Relaxed structures: In2Ga2P3As

In In2Ga2P3As, every In atom was replaced by Al or Sb. Each began in the structure of In2Ga2P3As, and the atoms and the lattice relaxed within its symmetry.

In2Ga2P3As (P3m1), relaxed in r2SCAN (VASP):
{"group": "P3m1", "cell": {"a": 4.034, "c": 13.39}, "sites": [["As", "1a", 0, 0, 0.4209], ["Ga", "1a", 0, 0, 0.2382], ["Ga", "1c", "2/3", "1/3", 0.0059], ["In", "1a", 0, 0, 0.7595], ["In", "1c", "2/3", "1/3", 0.4998], ["P", "1a", 0, 0, 0.9508], ["P", "1c", "2/3", "1/3", 0.1837], ["P", "1c", "2/3", "1/3", 0.6893]]}

In2Ga2P3As (P3m1), relaxed in PBEsol (Quantum ESPRESSO):
{"group": "P3m1", "cell": {"a": 4.018, "c": 13.337}, "sites": [["As", "1a", 0, 0, 0.4209], ["Ga", "1a", 0, 0, 0.2375], ["Ga", "1c", "2/3", "1/3", 0.0054], ["In", "1a", 0, 0, 0.7598], ["In", "1c", "2/3", "1/3", 0.5005], ["P", "1a", 0, 0, 0.9508], ["P", "1c", "2/3", "1/3", 0.1835], ["P", "1c", "2/3", "1/3", 0.6897]]}

Al2Ga2P3As (P3m1), relaxed in r2SCAN (VASP):
{"group": "P3m1", "cell": {"a": 3.888, "c": 12.809}, "sites": [["Al", "1a", 0, 0, 0.7515], ["Al", "1c", "2/3", "1/3", 0.5051], ["As", "1a", 0, 0, 0.4364], ["Ga", "1a", 0, 0, 0.2447], ["Ga", "1c", "2/3", "1/3", 0.9987], ["P", "1a", 0, 0, 0.9371], ["P", "1c", "2/3", "1/3", 0.184], ["P", "1c", "2/3", "1/3", 0.6905]]}

Al2Ga2P3As (P3m1), relaxed in PBEsol (Quantum ESPRESSO):
{"group": "P3m1", "cell": {"a": 3.882, "c": 12.79}, "sites": [["Al", "1a", 0, 0, 0.7518], ["Al", "1c", "2/3", "1/3", 0.5054], ["As", "1a", 0, 0, 0.4359], ["Ga", "1a", 0, 0, 0.2441], ["Ga", "1c", "2/3", "1/3", 0.9987], ["P", "1a", 0, 0, 0.9375], ["P", "1c", "2/3", "1/3", 0.1839], ["P", "1c", "2/3", "1/3", 0.6908]]}

Sb2Ga2P3As (P3m1), unstable to distortion according to a learned potential, relaxed in PBEsol (Quantum ESPRESSO):
{"group": "P3m1", "cell": {"a": 3.834, "c": 15.358}, "sites": [["As", "1a", 0, 0, 0.3918], ["Ga", "1a", 0, 0, 0.2268], ["Ga", "1c", "2/3", "1/3", 0.0208], ["P", "1a", 0, 0, 0.9713], ["P", "1c", "2/3", "1/3", 0.1786], ["P", "1c", "2/3", "1/3", 0.6875], ["Sb", "1a", 0, 0, 0.7796], ["Sb", "1c", "2/3", "1/3", 0.4917]]}
